Na8Mn5O10 (Cm)

The starting structure is that of Na8Cu5O10 (Cm), with Cu replaced by Mn.

Method
VASP relaxed the atoms and the lattice in PBE+U, with PBE PAW potentials (O, Na_pv, Mn_pv), a 520 eV cutoff, Gaussian smearing of 0.05 eV, U = 3.9 eV on Mn d and 3×3×4 k-points along the computed cell's own vectors. r2SCAN was run once at that geometry, with no U, from the same starting spins. The spins are collinear and spin–orbit coupling is left out, so no moment has an orbital part. An atom's moment is the part within a sphere round it, so the atoms' moments needn't add up to the cell's. In a test, such moments on V to Ni lay typically 0.2 to 0.4 μB from measured ordered moments. In a test, a search of spin orders like the one below ended with antiparallel spins for three in four known antiferromagnets, and with parallel ones for seven in eight ferromagnets.

Computing times, on virtual CPUs of a shared server
Method | k-points | Work | Runs | Total CPU time
PBE+U (VASP) | 3×3×4 | 1 cell of 23 atoms, relaxed | 12 | 9.8 h
r2SCAN (VASP) | 3×3×4 | 1 cell of 23 atoms, fixed geometry | 1 | 52 min
A total includes any relaxation, mostly from another method's geometry, and further runs for band edges, spin states, other properties or references, whose cells and meshes can differ.

In a metal, r2SCAN tends to overstate moments. The PBE+U formation energy is against the pure elements, each relaxed by the same method but with no U on Mn. It includes the fitted corrections of Wang et al. (2021) that the Materials Project uses: −0.687 eV for each O and −1.668 eV for each Mn. In a test on known compounds, such values lay typically 0.05 eV per atom from measured enthalpies, and over 0.18 in one case of ten. It doesn't show whether the crystal is stable against other compounds.

Structure
The crystal is monoclinic, Cm (No. 8), with a = 8.825 Å, b = 14.058 Å, c = 5.754 Å, β = 112.6°. These and the sites are of the conventional cell, and the computed one has 23 atoms.

Element | Site | Position | Spin moment in PBE+U (μB) | Spin moment in r2SCAN (μB)
O | 4b | 0.1730, 0.3072, 0.5206 | −0.02 | 0.02
O | 2a | 0.6156, 0, 0.5441 | −0.02 | 0.02
O | 4b | 0.2587, 0.0966, 0.9762 | −0.02 | 0.02
O | 4b | 0.2973, 0.2944, 0.0116 | −0.02 | 0.02
O | 2a | 0.7726, 0, 0.0385 | −0.02 | 0.02
O | 4b | 0.1535, 0.1048, 0.4829 | −0.02 | 0.03
Na | 4b | 0.3995, 0.1291, 0.3964 | −0.01 | −0.01
Na | 4b | 0.3610, 0.3831, 0.3765 | −0.01 | −0.01
Na | 2a | 0.5238, 0, 0.1029 | −0.01 | 0.00
Na | 4b | 0.0816, 0.2262, 0.1390 | −0.01 | 0.00
Na | 2a | 0.0782, 0, 0.1319 | −0.01 | −0.01
Mn | 4b | 0.2265, 0.2006, 0.7470 | 3.52 | 3.34
Mn | 4b | 0.2170, 0.4003, 0.7838 | 3.50 | 3.32
Mn | 2a | 0.1981, 0, 0.7201 | 3.45 | 3.29

Results
Property | Method and value
Net spin moment of the 23-atom cell | PBE+U gives 17.01 μB, r2SCAN gives 17.00 μB
Formation energy | PBE+U gives −1.731 eV/atom
Volume | PBE+U gives 14.33 Å³ per atom

In PBE+U the state given has parallel spins, and no gap or one of under 0.1 eV. Its spins started with sizes of 5 μB on Mn. The crystal was first relaxed from a start with parallel spins, and two other patterns of signs were then tried at that geometry. The first state is the one given. The nearest other had antiparallel spins that don't cancel, with a net moment of 3.25 μB for this cell, and lay 7 meV per atom of Mn above it. So small a difference leaves the true order open. The relaxation kept the symmetry of the atoms and their starting spins. Any distortions of under 0.02 Å were then averaged out.